LaCuAlSi2 (I-4m2)

This crystal was modelled from BaCuAlSi2 (I-4m2) by replacing Ba by La.

Method
Our DFT code relaxed the cell in r2SCAN, with our DFT code's soft PAW datasets, plane waves to 500 eV, Gaussian smearing of 0.1 eV. A copy was also relaxed with PBEsol (our DFT code).

Computing times, on virtual CPUs of a shared AMD EPYC server
Method | k-points | One run
r2SCAN (our DFT code) | 9×9×9 | 38 s on 1 CPU
PBEsol (our DFT code) | 9×9×9 | 32 s on 1 CPU
r2SCAN+SOC (our DFT code) | 9×9×9 | 2 min on 1 CPU
v2-sregTM (VASP) | 9×9×9 | not given
HSE06 (our DFT code) | 7×7×7 | 88 s on 2 CPUs
HSE12s (our DFT code) | 7×7×7 | 1.7 min on 2 CPUs
One run is the wall time to compute the 5-atom cell from scratch, at fixed geometry with those k-points, plus any analysis of its bands, orbitals and charges, which differs between methods.

The plasma energy is the unscreened one, from the bands' slopes on the Fermi surface, which was sampled on a fine grid of its own, and not on the k-mesh. It is not the plasmon's energy, which is shifted by transitions between bands. Among metals that have been measured, Drude fits to optical data mostly come within 10% of such values for simple and noble metals. They are up to about 40% lower for transition metals and their compounds, and lower still for strongly correlated ones. The mean over directions is a root mean square, and can be far from the value in any one direction: here the values in the basal plane and along c differ by a factor of up to 1.7. The resistivity is only the part that phonons cause in a perfect, ordered crystal, by the Boltzmann equation with harmonic phonons and no thermal expansion. In tests, half of 74 compounds measured 1.1 to 2 times r2SCAN's value, or 1.2 to 2.1 times PBEsol's, in part from their defects. A quarter measured more, carbides often several times as much, and a few about a third less than was computed. The mean over directions is the inverse of the mean conductivity, and is near a polycrystal's value.

Structure
The crystal is tetragonal (I-4m2). Its primitive cell in extended XYZ format, in Å:
5
Lattice="-4.1226 0 0 0 4.1226 0 2.0613 -2.0613 -5.3352" pbc="T T T"
Al -2.061 0 -2.668
Si -2.061 2.061 -1.24
Si 0 0 -4.095
Cu 0 2.061 -2.668
La 0 0 0

Properties
Method | Formation energy (eV/atom) | Volume per atom (Å³) | Resistivity from phonons at 300 K (mean over directions), in μΩ cm | Drude plasma energy (mean over directions), in eV
r2SCAN | −0.509 | 18.14 | 26.1 | 4.79
PBEsol | −0.534 | 17.67 | 20.8 | 4.83

It has no band gap in r2SCAN. It has none in HSE06 or HSE12s either.

Stability
At 0 K, r2SCAN finds no imaginary vibration in a supercell of 135 atoms.